Relaxed structures: NiPbH6

Biaxial strain was applied to NiPbH6 in the (10-10) plane. Positive strain is tensile. The atoms and the rest of the lattice relaxed, so that the only stress is the imposed one.

NiPbH6 (R-3m), unstable to distortion according to a learned potential, relaxed in HSE06 (VASP):
{"group": "R-3m", "cell": {"a": 4.625, "c": 11.824}, "sites": [["H", "18h", 0.0236, 0.5118, 0.0971], ["Ni", "3b", 0, 0, 0.5], ["Pb", "3a", 0, 0, 0]]}

NiPbH6 (R-3m), -2.4% biaxial strain in the (10-10) plane, relaxed in HSE06 (VASP):
{"group": "C2/m", "cell": {"a": 8.122, "b": 4.513, "c": 4.739, "beta": 125.56}, "sites": [["H", "4i", 0.0808, 0.5, 0.8732], ["H", "8j", 0.149, 0.2624, 0.5854], ["Ni", "2d", 0, 0.5, 0.5], ["Pb", "2a", 0, 0, 0]]}

NiPbH6 (R-3m), -2.4% biaxial strain in the (10-10) plane, relaxed in PBEsol (Quantum ESPRESSO):
{"group": "C2/m", "cell": {"a": 7.973, "b": 4.447, "c": 4.67, "beta": 125.34}, "sites": [["H", "4i", 0.0864, 0.5, 0.8836], ["H", "8j", 0.1521, 0.2544, 0.5877], ["Ni", "2d", 0, 0.5, 0.5], ["Pb", "2a", 0, 0, 0]]}

NiPbH6 (R-3m), -2.4% biaxial strain in the (10-10) plane, relaxed in r2SCAN (VASP):
{"group": "C2/m", "cell": {"a": 8.138, "b": 4.506, "c": 4.751, "beta": 125.71}, "sites": [["H", "4i", 0.0814, 0.5, 0.8734], ["H", "8j", 0.149, 0.2619, 0.5851], ["Ni", "2d", 0, 0.5, 0.5], ["Pb", "2a", 0, 0, 0]]}

NiPbH6 (R-3m), -1.2% biaxial strain in the (10-10) plane, relaxed in HSE06 (VASP):
{"group": "C2/m", "cell": {"a": 8.076, "b": 4.569, "c": 4.75, "beta": 124.93}, "sites": [["H", "4i", 0.0824, 0.5, 0.2888], ["H", "8j", 0.1481, 0.265, 0.7099], ["Ni", "2d", 0, 0.5, 0.5], ["Pb", "2a", 0, 0, 0]]}

NiPbH6 (R-3m), -1.2% biaxial strain in the (10-10) plane, relaxed in PBEsol (Quantum ESPRESSO):
{"group": "C2/m", "cell": {"a": 7.966, "b": 4.502, "c": 4.674, "beta": 125.11}, "sites": [["H", "4i", 0.0876, 0.5, 0.2884], ["H", "8j", 0.1512, 0.2571, 0.7131], ["Ni", "2d", 0, 0.5, 0.5], ["Pb", "2a", 0, 0, 0]]}

NiPbH6 (R-3m), -1.2% biaxial strain in the (10-10) plane, relaxed in r2SCAN (VASP):
{"group": "C2/m", "cell": {"a": 8.064, "b": 4.561, "c": 4.758, "beta": 124.84}, "sites": [["H", "4i", 0.0829, 0.5, 0.2894], ["H", "8j", 0.1481, 0.2645, 0.71], ["Ni", "2d", 0, 0.5, 0.5], ["Pb", "2a", 0, 0, 0]]}

NiPbH6 (R-3m), +1.2% biaxial strain in the (10-10) plane, relaxed in HSE06 (VASP):
{"group": "C2/m", "cell": {"a": 7.943, "b": 4.68, "c": 4.773, "beta": 123.32}, "sites": [["H", "4i", 0.0889, 0.5, 0.2947], ["H", "8j", 0.1458, 0.2702, 0.7077], ["Ni", "2d", 0, 0.5, 0.5], ["Pb", "2a", 0, 0, 0]]}

NiPbH6 (R-3m), +1.2% biaxial strain in the (10-10) plane, relaxed in PBEsol (Quantum ESPRESSO):
{"group": "C2/m", "cell": {"a": 7.816, "b": 4.611, "c": 4.686, "beta": 123.29}, "sites": [["H", "4i", 0.0929, 0.5, 0.2912], ["H", "8j", 0.1492, 0.2625, 0.7085], ["Ni", "2d", 0, 0.5, 0.5], ["Pb", "2a", 0, 0, 0]]}

NiPbH6 (R-3m), +1.2% biaxial strain in the (10-10) plane, relaxed in r2SCAN (VASP):
{"group": "C2/m", "cell": {"a": 7.923, "b": 4.672, "c": 4.777, "beta": 123.14}, "sites": [["H", "4i", 0.0891, 0.5, 0.2943], ["H", "8j", 0.1459, 0.2695, 0.707], ["Ni", "2d", 0, 0.5, 0.5], ["Pb", "2a", 0, 0, 0]]}

NiPbH6 (R-3m), +2.4% biaxial strain in the (10-10) plane, relaxed in HSE06 (VASP):
{"group": "C2/m", "cell": {"a": 7.878, "b": 4.735, "c": 4.789, "beta": 122.56}, "sites": [["H", "4i", 0.0931, 0.5, 0.2992], ["H", "8j", 0.1445, 0.2727, 0.7072], ["Ni", "2d", 0, 0.5, 0.5], ["Pb", "2a", 0, 0, 0]]}

NiPbH6 (R-3m), +2.4% biaxial strain in the (10-10) plane, relaxed in PBEsol (Quantum ESPRESSO):
{"group": "C2/m", "cell": {"a": 7.743, "b": 4.666, "c": 4.694, "beta": 122.4}, "sites": [["H", "4i", 0.0962, 0.5, 0.2937], ["H", "8j", 0.1481, 0.2651, 0.7068], ["Ni", "2d", 0, 0.5, 0.5], ["Pb", "2a", 0, 0, 0]]}

NiPbH6 (R-3m), +2.4% biaxial strain in the (10-10) plane, relaxed in r2SCAN (VASP):
{"group": "C2/m", "cell": {"a": 7.854, "b": 4.728, "c": 4.789, "beta": 122.33}, "sites": [["H", "4i", 0.0934, 0.5, 0.2986], ["H", "8j", 0.1446, 0.272, 0.7062], ["Ni", "2d", 0, 0.5, 0.5], ["Pb", "2a", 0, 0, 0]]}

NiPbH6 (R-3m), +2.4% biaxial strain in the (10-10) plane, other dimensions held, relaxed in HSE06 (VASP):
{"group": "C2/m", "cell": {"a": 8.009, "b": 4.735, "c": 4.839, "beta": 123.48}, "sites": [["H", "4i", 0.0891, 0.5, 0.2987], ["H", "8j", 0.1445, 0.2728, 0.7079], ["Ni", "2d", 0, 0.5, 0.5], ["Pb", "2a", 0, 0, 0]]}

NiPbH6 (R-3m), +2.4% biaxial strain in the (10-10) plane, other dimensions held, relaxed in PBEsol (Quantum ESPRESSO):
{"group": "C2/m", "cell": {"a": 7.892, "b": 4.666, "c": 4.757, "beta": 123.58}, "sites": [["H", "4i", 0.0919, 0.5, 0.2942], ["H", "8j", 0.148, 0.2652, 0.7092], ["Ni", "2d", 0, 0.5, 0.5], ["Pb", "2a", 0, 0, 0]]}

NiPbH6 (R-3m), +2.4% biaxial strain in the (10-10) plane, other dimensions held, relaxed in r2SCAN (VASP):
{"group": "C2/m", "cell": {"a": 7.997, "b": 4.728, "c": 4.846, "beta": 123.37}, "sites": [["H", "4i", 0.0884, 0.5, 0.2973], ["H", "8j", 0.1448, 0.272, 0.7066], ["Ni", "2d", 0, 0.5, 0.5], ["Pb", "2a", 0, 0, 0]]}
